Relaxed structures: BaMn2PAs

In BaMn2PAs, every As atom was replaced by Sb or Bi. Each began in the structure of BaMn2PAs, and the atoms and the lattice relaxed within its symmetry.

BaMn2PSb (I4mm), held on the lattice of BaMn2PAs, spin-polarized, relaxed in PBEsol (VASP):
{"group": "I4mm", "cell": {"a": 3.792, "c": 12.914}, "sites": [["Ba", "2a", 0, 0, 0.9893], ["Mn", "4b", 0, 0.5, 0.2689], ["P", "2a", 0, 0, 0.3581], ["Sb", "2a", 0, 0, 0.6421]]}
